Relaxed structures: MoNb7N8

In MoNb7N8, every Mo atom was replaced by Ti or Hf. Each began in the structure of MoNb7N8, and the atoms and the lattice relaxed within its symmetry.

TiNb7N8 (P2/m), unstable to distortion according to a learned potential, relaxed in PBEsol (GPAW):
{"group": "P2/m", "cell": {"a": 5.33, "b": 3.063, "c": 10.271, "beta": 100.23}, "sites": [["N", "2m", 0.1252, 0, 0.3786], ["N", "2m", 0.3701, 0, 0.1272], ["N", "2n", 0.1218, 0.5, 0.8852], ["N", "2n", 0.3773, 0.5, 0.6309], ["Nb", "1e", 0.5, 0.5, 0], ["Nb", "1f", 0, 0.5, 0.5], ["Nb", "1g", 0.5, 0, 0.5], ["Nb", "2m", 0.2383, 0, 0.756], ["Nb", "2n", 0.2328, 0.5, 0.2503], ["Ti", "1a", 0, 0, 0]]}
